Al3B2NP4 (R3m)

Al3B2NP4 was modelled from Ga3B2NP4 (R3m; itself made from GaP by substitution) by replacing Ga by Al.

Method
The DFT code relaxed the cell in r2SCAN, with the DFT code's soft PAW datasets, plane waves to 500 eV, Gaussian smearing of 0.1 eV. A copy was also relaxed with the hybrid HSE06, PBEsol and the machine-learned potential PET-MAD-S 1.6.

Computing times, on virtual CPUs of a shared AMD EPYC server
Method | k-points | One run
r2SCAN | 10×10×10 | 2.1 min on 1 CPU
PBEsol | 10×10×10 | 51 s on 1 CPU
r2SCAN (second run) | 10×10×10 | 47 s on 1 CPU
HSE06 | 10×10×10 | 51 s on 12 CPUs
HISS | 10×10×10 | 52 s on 12 CPUs
PET-MAD-S 1.6 | n/a | under 1 s on 1 CPU
One run is the wall time to compute the 10-atom cell from scratch, at fixed geometry with those k-points, plus any analysis of its bands, orbitals and charges, which differs between methods.

The formation energy's elemental references include orthorhombic P. The density of states is a broadened average over interpolated bands, and can be 20% or more from the value at the Fermi level itself.

Properties
Property | Method and value
Band gap (eV) | r2SCAN gives 0.42, HSE06 gives 0.75, PBEsol gives 0.00
Formation energy (eV/atom) | r2SCAN gives −0.474, HSE06 gives −0.444, PBEsol gives −0.384, PET-MAD-S 1.6 gives −0.483
Volume per atom (Å³) | r2SCAN gives 14.74, HSE06 gives 14.64, PBEsol gives 14.56, PET-MAD-S 1.6 gives 14.54
Bulk modulus (GPa) | PET-MAD-S 1.6 gives 118
Density of states at E_F (states/eV per atom) | PBEsol gives 0.09

In r2SCAN the gap is direct; the valence edge is mainly P p; the conduction edge is mainly Al p, Al s and N s. The hybrid HISS in a DFT program disagrees on the band gap, giving 1.10 eV.

Stability
At 0 K, PET-MAD-S 1.6 finds no imaginary vibration in a supercell of 40 atoms.

Structure
The crystal is trigonal, R3m (No. 160, hexagonal axes), with a = 3.433 Å, c = 43.330 Å. Its sites are B 3a (0, 0, 0.9970), 3a (0, 0, 0.8023); N 3a (0, 0, 0.5503); P 3a (0, 0, 0.9514), 3a (0, 0, 0.1499), 3a (0, 0, 0.7567), 3a (0, 0, 0.3446); Al 3a (0, 0, 0.5939), 3a (0, 0, 0.2045), 3a (0, 0, 0.3994).